Relaxed structures: FeGe2

In FeGe2, every Ge atom was replaced by Si or Sn. Each began in the structure of FeGe2, and the atoms and the lattice relaxed within its symmetry.

FeSi2 (Fmmm), held on the lattice of FeGe2, spin-polarized, relaxed in PBEsol (VASP):
{"group": "Fmmm", "cell": {"a": 4.873, "b": 8.215, "c": 8.24}, "sites": [["Fe", "8f", 0.25, 0.25, 0.25], ["Si", "8h", 0, 0.1553, 0], ["Si", "8i", 0, 0, 0.345]]}
